Relaxed structures: TiNbCo4

In TiNbCo4, every Co atom was replaced by Cu or Ru. Each began in the structure of TiNbCo4, and the atoms and the lattice relaxed within its symmetry.

TiNbCu4 (F-43m), relaxed in LDA (Quantum ESPRESSO):
{"group": "F-43m", "cell": {"a": 6.736}, "sites": [["Cu", "16e", 0.1251, 0.1251, 0.6251], ["Nb", "4a", 0, 0, 0], ["Ti", "4c", 0.25, 0.25, 0.25]]}

TiNbRu4 (F-43m), unstable to distortion according to a learned potential, relaxed in LDA (Quantum ESPRESSO):
{"group": "F-43m", "cell": {"a": 7.067}, "sites": [["Nb", "4a", 0, 0, 0], ["Ru", "16e", 0.1246, 0.1246, 0.6246], ["Ti", "4c", 0.25, 0.25, 0.25]]}

TiNbRu4 (F-43m), held on the lattice of TiNbCo4, relaxed in LDA (Quantum ESPRESSO):
{"group": "F-43m", "cell": {"a": 6.531}, "sites": [["Nb", "4a", 0, 0, 0], ["Ru", "16e", 0.1247, 0.1247, 0.6247], ["Ti", "4c", 0.25, 0.25, 0.25]]}
